Relaxed structures: Sc2In2GaN5

The amount of C in Sc2In2GaN5 was varied, by putting it in place of one N atom (next to 6 Sc) in cells of 30 and 10 atoms. In each cell the atoms and the lattice relaxed.

Sc2In2GaN5 (R3m), relaxed in r2SCAN (VASP):
{"group": "R3m", "cell": {"a": 3.204, "c": 38.94}, "sites": [["Ga", "3a", 0, 0, 0.6019], ["In", "3a", 0, 0, 0.2027], ["In", "3a", 0, 0, 0.7991], ["N", "3a", 0, 0, 0.0972], ["N", "3a", 0, 0, 0.2987], ["N", "3a", 0, 0, 0.501], ["N", "3a", 0, 0, 0.6981], ["N", "3a", 0, 0, 0.9054], ["Sc", "3a", 0, 0, 0.3981], ["Sc", "3a", 0, 0, 0.9978]]}

Sc2In2GaN5 (R3m), relaxed in HSE06 (VASP):
{"group": "R3m", "cell": {"a": 3.192, "c": 38.819}, "sites": [["Ga", "3a", 0, 0, 0.3982], ["In", "3a", 0, 0, 0.2008], ["In", "3a", 0, 0, 0.7973], ["N", "3a", 0, 0, 0.0948], ["N", "3a", 0, 0, 0.3019], ["N", "3a", 0, 0, 0.499], ["N", "3a", 0, 0, 0.7013], ["N", "3a", 0, 0, 0.9027], ["Sc", "3a", 0, 0, 0.0021], ["Sc", "3a", 0, 0, 0.6018]]}

Sc2In2GaN5 (R3m), relaxed in vdW-DF-C09 (SIESTA):
{"group": "R3m", "cell": {"a": 3.209, "c": 38.983}, "sites": [["Ga", "3a", 0, 0, 0.6025], ["In", "3a", 0, 0, 0.2027], ["In", "3a", 0, 0, 0.7984], ["N", "3a", 0, 0, 0.096], ["N", "3a", 0, 0, 0.2998], ["N", "3a", 0, 0, 0.5006], ["N", "3a", 0, 0, 0.6981], ["N", "3a", 0, 0, 0.906], ["Sc", "3a", 0, 0, 0.3977], ["Sc", "3a", 0, 0, 0.9982]]}

C substituting for N (next to 6 Sc) in Sc2In2GaN5 (R3m), 6.67% C, relaxed in r2SCAN (VASP):
30
Lattice="4.8168 -2.781 -0.0003 4.816 2.7795 -0.0001 -1.6062 0.9273 13.0336" pbc="T T T"
Sc -0.009 0.005 0.094
Sc 3.221 0.005 0.094
Sc 6.422 -0.012 0.094
N 3.212 -1.855 1.382
N 1.606 0.927 1.382
N 4.816 0.925 1.382
Ga 1.604 -0.926 2.532
Ga 4.815 -0.926 2.543
Ga 3.209 1.854 2.543
N 0.001 0 3.711
N 3.213 -0.001 3.712
N 6.423 -0.002 3.711
In 3.211 -1.854 5.105
In 1.605 0.926 5.105
In 4.817 0.927 5.105
N 1.604 -0.926 6.471
N 4.816 -0.928 6.471
N 3.211 1.854 6.471
In 3.21 0 7.841
In 6.421 -0.001 7.84
In -0.001 0 7.852
N 3.208 -1.852 9.206
N 1.607 0.928 9.206
N 4.816 0.924 9.206
Sc 1.615 -0.933 10.491
Sc 4.816 -0.915 10.49
Sc 3.2 1.847 10.49
C 0 0 11.806
N 3.211 0 11.806
N 6.422 -0.001 11.806

C substituting for N (next to 6 Sc) in Sc2In2GaN5 (R3m), 6.67% C, relaxed in PBEsol (VASP):
30
Lattice="4.7958 -2.7688 -0.0003 4.7951 2.7677 -0.0002 -1.5992 0.9233 12.9641" pbc="T T T"
Sc -0.011 0.006 0.088
Sc 3.208 0.006 0.088
Sc 6.394 -0.014 0.088
N 3.198 -1.846 1.358
N 1.599 0.922 1.357
N 4.796 0.922 1.357
Ga 1.598 -0.923 2.502
Ga 4.795 -0.923 2.518
Ga 3.196 1.845 2.518
N 0 0 3.68
N 3.198 0 3.681
N 6.394 -0.002 3.681
In 3.197 -1.846 5.078
In 1.597 0.922 5.078
In 4.796 0.923 5.078
N 1.597 -0.922 6.444
N 4.795 -0.924 6.443
N 3.197 1.846 6.444
In -0.001 0.001 7.824
In 3.196 0 7.811
In 6.393 0 7.811
N 3.194 -1.844 9.176
N 1.599 0.924 9.176
N 4.794 0.921 9.176
Sc 1.609 -0.929 10.441
Sc 4.795 -0.91 10.441
Sc 3.185 1.839 10.441
C -0.001 0 11.743
N 3.197 0 11.744
N 6.393 -0.001 11.744

C substituting for N (next to 6 Sc) in Sc2In2GaN5 (R3m), 6.67% C, relaxed in HSE06 (VASP):
30
Lattice="4.8014 -2.7721 -0.0012 4.8011 2.7716 -0.0006 -1.6028 0.9254 12.9674" pbc="T T T"
Sc 4.789 -2.765 0.085
Sc 3.214 0.007 0.085
Sc 6.402 -0.016 0.085
N 3.199 -1.847 1.371
N 1.601 0.922 1.372
N 4.803 0.924 1.372
Ga 1.6 -0.924 2.514
Ga 4.801 -0.924 2.53
Ga 3.2 1.848 2.53
N -0.005 0.003 3.696
N 3.199 0.002 3.696
N 6.398 0 3.696
In 3.199 -1.847 5.081
In 1.599 0.923 5.082
In 4.801 0.925 5.081
N 1.599 -0.923 6.439
N 4.801 -0.925 6.439
N 3.201 1.848 6.44
In -0.001 0.001 7.812
In 3.2 0 7.801
In 6.401 0 7.801
N 3.199 -1.847 9.161
N 1.599 0.925 9.161
N 4.8 0.924 9.161
Sc 1.61 -0.93 10.435
Sc 4.799 -0.909 10.434
Sc 3.187 1.842 10.435
C -0.002 0.001 11.747
N 3.199 0.001 11.746
N 6.4 0.001 11.746

C substituting for N (next to 6 Sc) in Sc2In2GaN5 (R3m), 6.67% C, relaxed in vdW-DF-C09 (SIESTA):
30
Lattice="4.8246 -2.7855 0.0004 4.8252 2.7866 0.0002 -1.6073 0.928 13.0392" pbc="T T T"
Sc 4.814 -2.779 0.079
Sc 3.227 0.007 0.079
Sc 6.433 -0.011 0.079
N 3.217 -1.857 1.338
N 1.609 0.928 1.338
N 4.826 0.929 1.338
Ga 1.607 -0.928 2.507
Ga 4.825 -0.928 2.519
Ga 3.216 1.858 2.519
N 0.002 -0.001 3.686
N 3.22 -0.001 3.688
N 6.436 -0.002 3.688
In 3.217 -1.857 5.108
In 1.609 0.927 5.107
In 4.826 0.93 5.108
N 1.607 -0.928 6.49
N 4.825 -0.929 6.489
N 3.218 1.858 6.489
In 0 0 7.884
In 3.217 0 7.874
In 6.433 0.001 7.874
N 3.215 -1.856 9.26
N 1.609 0.93 9.26
N 4.825 0.928 9.26
Sc 1.62 -0.935 10.513
Sc 4.825 -0.916 10.513
Sc 3.207 1.851 10.513
C 0.001 0 11.812
N 3.217 0 11.813
N 6.434 0 11.813

C substituting for N (next to 6 Sc) in Sc2In2GaN5 (R3m), 20% C, relaxed in r2SCAN (VASP):
10
Lattice="-3.2084 0 0 1.6042 -2.7786 0 1.6042 0.9262 13.2546" pbc="T T T"
Sc 0 0 0.183
N 0 -1.852 1.465
Ga -1.604 -0.926 2.628
N 0 0 3.798
In 0 -1.852 5.195
N -1.604 -0.926 6.561
In 0 0 7.933
N 0 -1.852 9.301
Sc 1.604 -0.926 10.577
C 0 0 12.005

C substituting for N (next to 6 Sc) in Sc2In2GaN5 (R3m), 20% C, relaxed in PBEsol (VASP):
10
Lattice="-3.1942 0 0 1.5971 -2.7663 0 1.5971 0.9221 13.1764" pbc="T T T"
Sc 0 0 0.17
N 0 -1.844 1.438
Ga -1.597 -0.922 2.597
N 0 0 3.764
In 0 -1.844 5.164
N -1.597 -0.922 6.53
In 0 0 7.901
N 0 -1.844 9.268
Sc 1.597 -0.922 10.527
C 0 0 11.935

C substituting for N (next to 6 Sc) in Sc2In2GaN5 (R3m), 20% C, relaxed in HSE06 (VASP):
10
Lattice="-3.1931 0 0 1.5965 -2.7653 0 1.5965 0.9218 13.2465" pbc="T T T"
Sc 0 0 0.197
N 0 -1.844 1.47
Ga -1.597 -0.922 2.638
N 0 0 3.806
In 0 -1.844 5.193
N -1.597 -0.922 6.554
In 0 0 7.918
N 0 -1.844 9.286
Sc 1.597 -0.922 10.55
C 0 0 11.997

C substituting for N (next to 6 Sc) in Sc2In2GaN5 (R3m), 20% C, relaxed in vdW-DF-C09 (SIESTA):
10
Lattice="-3.2143 0 0 1.6072 -2.7837 0 1.6072 0.9279 13.2533" pbc="T T T"
Sc 0 0 0.159
N 0 -1.856 1.419
Ga -1.607 -0.928 2.598
N 0 0 3.771
In 0 -1.856 5.193
N -1.607 -0.928 6.577
In 0 0 7.964
N 0 -1.856 9.352
Sc 1.607 -0.928 10.601
C 0 0 12.006
